Magnetic moments of Ba2MnNbO6 (I4/mmm)

The starting structure is Materials Project mp-1278534.

Method
VASP relaxed the atoms and the lattice in PBE+U, with PBE PAW potentials (O, Mn_pv, Nb_pv, Ba_sv_GW), a 520 eV cutoff, Gaussian smearing of 0.05 eV, U = 3.9 eV on Mn d and 4×4×3 k-points along the computed cell's own vectors. r2SCAN was run once at that geometry, with no U, from the same starting spins. The spins are collinear and spin–orbit coupling is left out, so no moment has an orbital part. An atom's moment is the part within a sphere round it, so the atoms' moments needn't add up to the cell's. In a test, such moments on V to Ni lay typically 0.2 to 0.4 μB from measured ordered moments. In a test, a search of spin orders like the one below ended with antiparallel spins for three in four known antiferromagnets, and with parallel ones for seven in eight ferromagnets.

Computing times, on virtual CPUs of a shared server
Method | k-points | Work | Runs | Total CPU time
PBE+U (VASP) | 4×4×3 | 1 cell of 20 atoms, relaxed | 8 | 3.8 h
r2SCAN (VASP) | 4×4×3 | 1 cell of 20 atoms, fixed geometry | 1 | 49 min
A total includes any relaxation, mostly from another method's geometry, and further runs for band edges, spin states, other properties or references, whose cells and meshes can differ.

The PBE+U formation energy is against the pure elements, each relaxed by the same method but with no U on Mn. It includes the fitted corrections of Wang et al. (2021) that the Materials Project uses: −0.687 eV for each O and −1.668 eV for each Mn. In a test on known compounds, such values lay typically 0.05 eV per atom from measured enthalpies, and over 0.18 in one case of ten. It doesn't show whether the crystal is stable against other compounds.

Results
Property | Method and value
Net spin moment of the 20-atom cell | PBE+U gives 0.00 μB, r2SCAN gives 0.00 μB
Formation energy | PBE+U gives −2.995 eV/atom
Volume | PBE+U gives 13.89 Å³ per atom

In PBE+U the state given has antiparallel spins that cancel, and a gap at the computed k-points. Its spins started with sizes of 5 μB on Mn. The cell was doubled to hold this order. The crystal was first relaxed from a start with parallel spins, and two other patterns of signs were then tried at that geometry. The lower lay 9 meV per atom of Mn below the first state, so it was relaxed in its turn and is the one given. The first had parallel spins, with a net moment of 8.00 μB for this cell. So small a difference leaves the true order open. The relaxation kept the symmetry of the atoms and their starting spins. Any distortions of under 0.02 Å were then averaged out.

Structure
The crystal is tetragonal (I4/mmm). Its 20-atom cell in fractional coordinates:
a, b, c = 5.895, 5.895, 8.015 Å; α, β, γ = 90°, 90°, 85.65°
O 0.2313 0.2313 0
O 0.7687 0.7687 0
O 0.5 0.5 0.2457
O 0 0 0.2543
O 0.2543 0.7457 0
O 0.7457 0.2543 0
O 0.7313 0.7313 0.5
O 0.2687 0.2687 0.5
O 0 0 0.7457
O 0.5 0.5 0.7543
O 0.7543 0.2457 0.5
O 0.2457 0.7543 0.5
Mn 0.5 0.5 0
Mn 0 0 0.5
Nb 0 0 0
Nb 0.5 0.5 0.5
Ba 0 0.5 0.25
Ba 0.5 0 0.25
Ba 0.5 0 0.75
Ba 0 0.5 0.75

Spin moments in μB, in the same order of atoms:
PBE+U: 0.04 0.04 −0.02 0.02 −0.02 −0.02 −0.04 −0.04 0.02 −0.02 0.02 0.02 3.81 −3.81 0.02 −0.02 0.00 0.00 0.00 0.00
r2SCAN: 0.05 0.05 0.00 0.00 0.00 0.00 −0.05 −0.05 0.00 0.00 0.00 0.00 3.68 −3.68 0.03 −0.03 0.00 0.00 0.00 0.00